Crystal record: Ir2Pd4Ge2Si (Pm)

Ir2Pd4Ge2Si was built from Pt2Pd4Ge2Si (Pm; itself made from Pd2Ge by substitution) by replacing Pt by Ir.

We optimised the atoms and lattice with plane-wave PBE in Quantum ESPRESSO, keeping the symmetry. For comparison we relaxed it with the machine-learned potential PET-OMat-S.

Computing times, on virtual CPUs of a shared server
Method | k-points | One run
PBE (Quantum ESPRESSO) | 6×9×6 | 3.6 min on 8 CPUs
r2SCAN (VASP) | 6×9×6 | not given
PET-OMat-S | n/a | under 1 s on 1 CPU
One run is the wall time to compute the 9-atom cell from scratch, at fixed geometry with those k-points, plus any analysis of its bands, orbitals and charges, which differs between methods.

The density of states is a broadened average over interpolated bands, and can be 20% or more from the value at the Fermi level itself.

Property | Method and value
Formation energy (eV/atom) | PBE gives −0.417, PET-OMat-S gives −0.429
Volume per atom (Å³) | PBE gives 15.31, PET-OMat-S gives 15.19
Bulk modulus (GPa) | PET-OMat-S gives 160
Density of states at E_F (states/eV per atom) | PBE gives 0.41

It has no band gap in PBE, and the states at the Fermi level are mainly Ir d and Pd d.

At 0 K, PET-OMat-S finds no imaginary vibration in a supercell of 72 atoms.

Monoclinic, Pm (No. 6), with a = 6.123 Å, b = 3.807 Å, c = 6.397 Å, β = 112.5°
Si 1a (0.686, 0, 0.386)
Ge 1a (0.356, 0, 0.660), 1b (0.990, 1/2, 0.992)
Pd 1b (0.969, 1/2, 0.390), 1b (0.378, 1/2, 0.939), 1a (0.730, 0, 0.037), 1a (0.269, 0, 0.250)
Ir 1b (0.622, 1/2, 0.600), 1a (0.999, 0, 0.745)